Relaxed structures: PbS

Hydrostatic pressure was applied to PbS. The atoms and the lattice relaxed at each pressure.

PbS (Cmcm), unstable to distortion according to a learned potential, relaxed in r2SCAN+rVV10 (VASP):
{"group": "Cmcm", "cell": {"a": 4.134, "b": 11.746, "c": 4.264}, "sites": [["Pb", "4c", 0, 0.1278, 0.75], ["S", "4c", 0, 0.3564, 0.75]]}

PbS (Cmcm), unstable to distortion according to a learned potential, relaxed in LDA (GPAW):
{"group": "Cmcm", "cell": {"a": 4.058, "b": 11.388, "c": 4.181}, "sites": [["Pb", "4c", 0, 0.1249, 0.75], ["S", "4c", 0, 0.359, 0.75]]}

PbS (Cmcm), at 2 GPa, relaxed in r2SCAN+rVV10 (VASP):
{"group": "Cmcm", "cell": {"a": 4.079, "b": 11.462, "c": 4.235}, "sites": [["Pb", "4c", 0, 0.125, 0.75], ["S", "4c", 0, 0.3587, 0.75]]}

PbS (Cmcm), at 2 GPa, relaxed in rev-vdW-DF2 (VASP):
{"group": "Cmcm", "cell": {"a": 4.077, "b": 11.426, "c": 4.261}, "sites": [["Pb", "4c", 0, 0.1249, 0.75], ["S", "4c", 0, 0.3616, 0.75]]}

PbS (Cmcm), at 2 GPa, relaxed in LDA (GPAW):
{"group": "Cmcm", "cell": {"a": 4.011, "b": 11.162, "c": 4.156}, "sites": [["Pb", "4c", 0, 0.1229, 0.75], ["S", "4c", 0, 0.361, 0.75]]}

PbS (Cmcm), at 4 GPa, relaxed in r2SCAN+rVV10 (VASP):
{"group": "Cmcm", "cell": {"a": 4.035, "b": 11.269, "c": 4.208}, "sites": [["Pb", "4c", 0, 0.1232, 0.75], ["S", "4c", 0, 0.3601, 0.75]]}

PbS (Cmcm), at 4 GPa, relaxed in rev-vdW-DF2 (VASP):
{"group": "Cmcm", "cell": {"a": 4.029, "b": 11.227, "c": 4.235}, "sites": [["Pb", "4c", 0, 0.1232, 0.75], ["S", "4c", 0, 0.3631, 0.75]]}

PbS (Cmcm), at 4 GPa, relaxed in LDA (GPAW):
{"group": "Cmcm", "cell": {"a": 3.972, "b": 10.999, "c": 4.132}, "sites": [["Pb", "4c", 0, 0.1215, 0.75], ["S", "4c", 0, 0.3624, 0.75]]}

PbS (Cmcm), at 6 GPa, relaxed in r2SCAN+rVV10 (VASP):
{"group": "Cmcm", "cell": {"a": 3.996, "b": 11.12, "c": 4.183}, "sites": [["Pb", "4c", 0, 0.1218, 0.75], ["S", "4c", 0, 0.3611, 0.75]]}

PbS (Cmcm), at 6 GPa, relaxed in rev-vdW-DF2 (VASP):
{"group": "Cmcm", "cell": {"a": 3.988, "b": 11.075, "c": 4.212}, "sites": [["Pb", "4c", 0, 0.1219, 0.75], ["S", "4c", 0, 0.3642, 0.75]]}

PbS (Cmcm), at 6 GPa, relaxed in LDA (GPAW):
{"group": "Cmcm", "cell": {"a": 3.938, "b": 10.87, "c": 4.11}, "sites": [["Pb", "4c", 0, 0.1206, 0.75], ["S", "4c", 0, 0.3634, 0.75]]}

PbS (Cmcm), at 8 GPa, relaxed in r2SCAN+rVV10 (VASP):
{"group": "Cmcm", "cell": {"a": 3.962, "b": 10.997, "c": 4.161}, "sites": [["Pb", "4c", 0, 0.1208, 0.75], ["S", "4c", 0, 0.3619, 0.75]]}

PbS (Cmcm), at 8 GPa, relaxed in rev-vdW-DF2 (VASP):
{"group": "Cmcm", "cell": {"a": 3.951, "b": 10.949, "c": 4.191}, "sites": [["Pb", "4c", 0, 0.1209, 0.75], ["S", "4c", 0, 0.365, 0.75]]}

PbS (Cmcm), at 8 GPa, relaxed in LDA (GPAW):
{"group": "Cmcm", "cell": {"a": 3.907, "b": 10.761, "c": 4.09}, "sites": [["Pb", "4c", 0, 0.1198, 0.75], ["S", "4c", 0, 0.3642, 0.75]]}
